Relaxed structures: GaAl2N2As

Biaxial strain was applied to GaAl2N2As in the (10-10) plane. Positive strain is tensile. Indices refer to the conventional cell of the ordered crystal (P3m1). The atoms and the rest of the lattice relaxed, so that the only stress is the imposed one.

GaAl2N2As (P3m1), relaxed in r2SCAN (VASP):
{"group": "P3m1", "cell": {"a": 3.372, "c": 16.946}, "sites": [["Al", "1a", 0, 0, 0.8219], ["Al", "1c", "2/3", "1/3", 0.3221], ["Al", "1c", "2/3", "1/3", 0.6833], ["Al", "1c", "2/3", "1/3", 0.96], ["As", "1c", "2/3", "1/3", 0.1064], ["As", "1c", "2/3", "1/3", 0.468], ["Ga", "1a", 0, 0, 0.1782], ["Ga", "1a", 0, 0, 0.5392], ["N", "1a", 0, 0, 0.295], ["N", "1a", 0, 0, 0.6567], ["N", "1a", 0, 0, 0.934], ["N", "1c", "2/3", "1/3", 0.7953]]}

GaAl2N2As (P3m1), relaxed in PBEsol (VASP):
{"group": "P3m1", "cell": {"a": 3.361, "c": 17.032}, "sites": [["Al", "1a", 0, 0, 0.8218], ["Al", "1c", "2/3", "1/3", 0.3212], ["Al", "1c", "2/3", "1/3", 0.6835], ["Al", "1c", "2/3", "1/3", 0.9593], ["As", "1c", "2/3", "1/3", 0.1057], ["As", "1c", "2/3", "1/3", 0.4673], ["Ga", "1a", 0, 0, 0.1789], ["Ga", "1a", 0, 0, 0.5408], ["N", "1a", 0, 0, 0.2949], ["N", "1a", 0, 0, 0.6573], ["N", "1a", 0, 0, 0.9338], ["N", "1c", "2/3", "1/3", 0.7955]]}

GaAl2N2As (P3m1), relaxed in N12 (VASP):
{"group": "P3m1", "cell": {"a": 3.305, "c": 17.019}, "sites": [["Al", "1a", 0, 0, 0.8213], ["Al", "1c", "2/3", "1/3", 0.3213], ["Al", "1c", "2/3", "1/3", 0.6849], ["Al", "1c", "2/3", "1/3", 0.9573], ["As", "1c", "2/3", "1/3", 0.1032], ["As", "1c", "2/3", "1/3", 0.4666], ["Ga", "1a", 0, 0, 0.1794], ["Ga", "1a", 0, 0, 0.5435], ["N", "1a", 0, 0, 0.2951], ["N", "1a", 0, 0, 0.6598], ["N", "1a", 0, 0, 0.9322], ["N", "1c", "2/3", "1/3", 0.7956]]}

GaAl2N2As (P3m1), -0.75% biaxial strain in the (10-10) plane, relaxed in r2SCAN (VASP):
{"group": "Cm", "cell": {"a": 5.879, "b": 3.347, "c": 16.816, "beta": 90.07}, "sites": [["Al", "2a", 0.1662, 0.5, 0.1783], ["Al", "2a", 0.3323, 0, 0.0404], ["Al", "2a", 0.3331, 0, 0.6781], ["Al", "2a", 0.3337, 0, 0.3168], ["As", "2a", 0.3357, 0, 0.8937], ["As", "2a", 0.3361, 0, 0.532], ["Ga", "2a", 0.1659, 0.5, 0.8221], ["Ga", "2a", 0.1661, 0.5, 0.4609], ["N", "2a", 0.1649, 0.5, 0.0658], ["N", "2a", 0.1658, 0.5, 0.7047], ["N", "2a", 0.1661, 0.5, 0.3429], ["N", "2a", 0.334, 0, 0.2043]]}

GaAl2N2As (P3m1), -0.75% biaxial strain in the (10-10) plane, relaxed in PBEsol (VASP):
{"group": "Cm", "cell": {"a": 5.85, "b": 3.336, "c": 16.905, "beta": 90.11}, "sites": [["Al", "2a", 0.166, 0.5, 0.1784], ["Al", "2a", 0.332, 0, 0.0412], ["Al", "2a", 0.3328, 0, 0.679], ["Al", "2a", 0.3339, 0, 0.3165], ["As", "2a", 0.3355, 0, 0.8946], ["As", "2a", 0.3365, 0, 0.5328], ["Ga", "2a", 0.166, 0.5, 0.8213], ["Ga", "2a", 0.167, 0.5, 0.4592], ["N", "2a", 0.1646, 0.5, 0.066], ["N", "2a", 0.1653, 0.5, 0.7049], ["N", "2a", 0.1663, 0.5, 0.3422], ["N", "2a", 0.334, 0, 0.204]]}

GaAl2N2As (P3m1), -0.75% biaxial strain in the (10-10) plane, relaxed in N12 (VASP):
{"group": "Cm", "cell": {"a": 5.781, "b": 3.294, "c": 16.792, "beta": 90.11}, "sites": [["Al", "2a", 0.1668, 0.5, 0.1791], ["Al", "2a", 0.3324, 0, 0.6792], ["Al", "2a", 0.3326, 0, 0.0432], ["Al", "2a", 0.3345, 0, 0.3155], ["As", "2a", 0.3352, 0, 0.5328], ["As", "2a", 0.3357, 0, 0.8965], ["Ga", "2a", 0.1654, 0.5, 0.4571], ["Ga", "2a", 0.1656, 0.5, 0.8212], ["N", "2a", 0.165, 0.5, 0.7045], ["N", "2a", 0.1651, 0.5, 0.0673], ["N", "2a", 0.1669, 0.5, 0.3399], ["N", "2a", 0.3348, 0, 0.2038]]}

GaAl2N2As (P3m1), +0.75% biaxial strain in the (10-10) plane, relaxed in r2SCAN (VASP):
{"group": "Cm", "cell": {"a": 5.803, "b": 3.398, "c": 17.07, "beta": 90.05}, "sites": [["Al", "2a", 0.1658, 0.5, 0.0395], ["Al", "2a", 0.1666, 0.5, 0.6781], ["Al", "2a", 0.1667, 0.5, 0.3165], ["Al", "2a", 0.3329, 0, 0.1777], ["As", "2a", 0.1693, 0.5, 0.5321], ["As", "2a", 0.1695, 0.5, 0.8934], ["Ga", "2a", 0.3323, 0, 0.4606], ["Ga", "2a", 0.3327, 0, 0.8218], ["N", "2a", 0.1673, 0.5, 0.205], ["N", "2a", 0.3317, 0, 0.0661], ["N", "2a", 0.3325, 0, 0.3437], ["N", "2a", 0.3326, 0, 0.7053]]}

GaAl2N2As (P3m1), +0.75% biaxial strain in the (10-10) plane, relaxed in PBEsol (VASP):
{"group": "Cm", "cell": {"a": 5.794, "b": 3.386, "c": 17.16, "beta": 90.1}, "sites": [["Al", "2a", 0.1672, 0.5, 0.822], ["Al", "2a", 0.3328, 0, 0.6836], ["Al", "2a", 0.3338, 0, 0.3214], ["Al", "2a", 0.3345, 0, 0.9597], ["As", "2a", 0.3305, 0, 0.4675], ["As", "2a", 0.3312, 0, 0.1059], ["Ga", "2a", 0.1666, 0.5, 0.5408], ["Ga", "2a", 0.1673, 0.5, 0.1791], ["N", "2a", 0.167, 0.5, 0.6568], ["N", "2a", 0.1678, 0.5, 0.2946], ["N", "2a", 0.1686, 0.5, 0.9336], ["N", "2a", 0.3327, 0, 0.7951]]}

GaAl2N2As (P3m1), +0.75% biaxial strain in the (10-10) plane, relaxed in N12 (VASP):
{"group": "Cm", "cell": {"a": 5.706, "b": 3.344, "c": 17.045, "beta": 90.1}, "sites": [["Al", "2a", 0.1658, 0.5, 0.0428], ["Al", "2a", 0.1665, 0.5, 0.679], ["Al", "2a", 0.1673, 0.5, 0.3151], ["Al", "2a", 0.3329, 0, 0.1788], ["As", "2a", 0.1686, 0.5, 0.5327], ["As", "2a", 0.17, 0.5, 0.8965], ["Ga", "2a", 0.3316, 0, 0.4566], ["Ga", "2a", 0.3328, 0, 0.8208], ["N", "2a", 0.1677, 0.5, 0.2045], ["N", "2a", 0.3315, 0, 0.0679], ["N", "2a", 0.3323, 0, 0.705], ["N", "2a", 0.3329, 0, 0.3404]]}

GaAl2N2As (P3m1), +1.5% biaxial strain in the (10-10) plane, relaxed in r2SCAN (VASP):
{"group": "Cm", "cell": {"a": 5.778, "b": 3.423, "c": 17.198, "beta": 90.11}, "sites": [["Al", "2a", 0.1651, 0.5, 0.0391], ["Al", "2a", 0.1663, 0.5, 0.6782], ["Al", "2a", 0.1671, 0.5, 0.3164], ["Al", "2a", 0.3328, 0, 0.1775], ["As", "2a", 0.1712, 0.5, 0.8932], ["As", "2a", 0.1713, 0.5, 0.532], ["Ga", "2a", 0.3317, 0, 0.4605], ["Ga", "2a", 0.3318, 0, 0.8218], ["N", "2a", 0.1681, 0.5, 0.2053], ["N", "2a", 0.3305, 0, 0.0663], ["N", "2a", 0.3317, 0, 0.7056], ["N", "2a", 0.3322, 0, 0.3441]]}

GaAl2N2As (P3m1), +1.5% biaxial strain in the (10-10) plane, relaxed in PBEsol (VASP):
{"group": "Cm", "cell": {"a": 5.764, "b": 3.411, "c": 17.288, "beta": 90.2}, "sites": [["Al", "2a", 0.1643, 0.5, 0.0402], ["Al", "2a", 0.1658, 0.5, 0.6785], ["Al", "2a", 0.1677, 0.5, 0.3163], ["Al", "2a", 0.3323, 0, 0.1779], ["As", "2a", 0.171, 0.5, 0.894], ["As", "2a", 0.1723, 0.5, 0.5323], ["Ga", "2a", 0.332, 0, 0.8207], ["Ga", "2a", 0.3334, 0, 0.459], ["N", "2a", 0.168, 0.5, 0.2052], ["N", "2a", 0.3294, 0, 0.0667], ["N", "2a", 0.3311, 0, 0.7055], ["N", "2a", 0.3327, 0, 0.3435]]}

GaAl2N2As (P3m1), +1.5% biaxial strain in the (10-10) plane, relaxed in N12 (VASP):
{"group": "Cm", "cell": {"a": 5.629, "b": 3.369, "c": 17.172, "beta": 90.36}, "sites": [["Al", "2a", 0.1629, 0.5, 0.0429], ["Al", "2a", 0.1644, 0.5, 0.6789], ["Al", "2a", 0.1687, 0.5, 0.3146], ["Al", "2a", 0.3316, 0, 0.1785], ["As", "2a", 0.1751, 0.5, 0.8974], ["As", "2a", 0.1767, 0.5, 0.5339], ["Ga", "2a", 0.331, 0, 0.8202], ["Ga", "2a", 0.3322, 0, 0.4558], ["N", "2a", 0.1688, 0.5, 0.2044], ["N", "2a", 0.3272, 0, 0.0682], ["N", "2a", 0.3289, 0, 0.7052], ["N", "2a", 0.3326, 0, 0.3399]]}

GaAl2N2As (P3m1), +1.5% biaxial strain in the (10-10) plane, other dimensions held, relaxed in r2SCAN (VASP):
{"group": "Cm", "cell": {"a": 5.841, "b": 3.423, "c": 17.198, "beta": 90.0}, "sites": [["Al", "2a", 0.167, 0.5, 0.1776], ["Al", "2a", 0.3333, 0, 0.6782], ["Al", "2a", 0.3335, 0, 0.3164], ["Al", "2a", 0.3341, 0, 0.0394], ["As", "2a", 0.3306, 0, 0.8929], ["As", "2a", 0.3307, 0, 0.5315], ["Ga", "2a", 0.1674, 0.5, 0.822], ["Ga", "2a", 0.1677, 0.5, 0.4607], ["N", "2a", 0.1673, 0.5, 0.7056], ["N", "2a", 0.1676, 0.5, 0.344], ["N", "2a", 0.1681, 0.5, 0.0664], ["N", "2a", 0.3327, 0, 0.2053]]}

GaAl2N2As (P3m1), +1.5% biaxial strain in the (10-10) plane, other dimensions held, relaxed in PBEsol (VASP):
{"group": "Cm", "cell": {"a": 5.821, "b": 3.411, "c": 17.288, "beta": 90.0}, "sites": [["Al", "2a", 0.167, 0.5, 0.1779], ["Al", "2a", 0.3331, 0, 0.3163], ["Al", "2a", 0.3334, 0, 0.6788], ["Al", "2a", 0.334, 0, 0.0403], ["As", "2a", 0.331, 0, 0.8936], ["As", "2a", 0.3311, 0, 0.5319], ["Ga", "2a", 0.1673, 0.5, 0.821], ["Ga", "2a", 0.1674, 0.5, 0.4592], ["N", "2a", 0.1674, 0.5, 0.3435], ["N", "2a", 0.1676, 0.5, 0.7056], ["N", "2a", 0.1682, 0.5, 0.0667], ["N", "2a", 0.3324, 0, 0.2052]]}

GaAl2N2As (P3m1), +1.5% biaxial strain in the (10-10) plane, other dimensions held, relaxed in N12 (VASP):
{"group": "Cm", "cell": {"a": 5.749, "b": 3.369, "c": 17.172, "beta": 90.0}, "sites": [["Al", "2a", 0.1654, 0.5, 0.9579], ["Al", "2a", 0.1664, 0.5, 0.6846], ["Al", "2a", 0.1667, 0.5, 0.3211], ["Al", "2a", 0.3326, 0, 0.8214], ["As", "2a", 0.1687, 0.5, 0.4678], ["As", "2a", 0.1709, 0.5, 0.1048], ["Ga", "2a", 0.3321, 0, 0.5422], ["Ga", "2a", 0.3343, 0, 0.1795], ["N", "2a", 0.1671, 0.5, 0.7951], ["N", "2a", 0.3312, 0, 0.932], ["N", "2a", 0.3321, 0, 0.6584], ["N", "2a", 0.3326, 0, 0.2952]]}
